Computed properties of Ge4SSe2Te (P4mm)

Ge4SSe2Te was built from Pb4SSe2Te (P4mm; itself made from Pb4SSe3 by substitution) by replacing Pb by Ge.

How was it computed?
We optimised the atoms and lattice with plane-wave PBEsol in VASP, keeping the symmetry. For comparison we relaxed it with the machine-learned potential PET-MAD-S 1.6 and r2SCAN (GPAW).

Computing times, on virtual CPUs of a shared Intel Xeon server
Method | k-points | One run
PBEsol (VASP) | 6×6×2 | not given
r2SCAN (GPAW) | 6×6×2 | 2.8 min on 2 CPUs
mTASK (VASP) | 6×6×2 | not given
PET-MAD-S 1.6 | n/a | under 1 s on 1 CPU
One run is the wall time to compute the 8-atom cell from scratch, at fixed geometry with those k-points, plus any analysis of its bands, orbitals and charges, which differs between methods.

A machine-learned potential finds that this structure, once disturbed, distorts and gains at least 26 meV per atom. Spin-orbit coupling is left out of the properties listed below, though the crystal holds Te. The formation energy's elemental references include the S8 molecule.

Where are the atoms?
The crystal is tetragonal (P4mm). Its primitive cell in JSON:
{"lattice_angstrom": [[3.9719, 0.0, 0.0], [0.0, 3.9719, 0.0], [0.0, 0.0, 11.3814]], "species": ["S", "Se", "Se", "Te", "Ge", "Ge", "Ge", "Ge"], "fractional": [[0.0, 0.0, 0.506], [0.5, 0.5, 0.2605], [0.0, 0.0, 0.0155], [0.5, 0.5, 0.759], [0.0, 0.0, 0.2434], [0.5, 0.5, 0.0053], [0.0, 0.0, 0.721], [0.5, 0.5, 0.4893]]}

What does the calculation predict?
Property | Method and value
Band gap (eV) | PBEsol gives 0.00, r2SCAN gives 0.28
Formation energy (eV/atom) | PBEsol gives −0.177, PET-MAD-S 1.6 gives −0.097, r2SCAN gives −0.099
Volume per atom (Å³) | PBEsol gives 22.44, PET-MAD-S 1.6 gives 23.53, r2SCAN gives 23.37
Highest TO phonon at Γ (cm⁻¹) | PBEsol gives 247, PET-MAD-S 1.6 gives 260

It has no band gap in PBEsol.

What is known of its stability?
The polar vibrations of monochalcogenides of Ge, Sn or Pb are sensitive to the pseudopotential, the basis and, with a narrow gap or none, the k-mesh. Under one functional, two programs can differ on them by tens of cm⁻¹, and even on whether the cell is stable, so a difference between methods needn't come from the functional. At 0 K, PBEsol finds it unstable, with imaginary vibration at the zone centre (down to 105i cm⁻¹).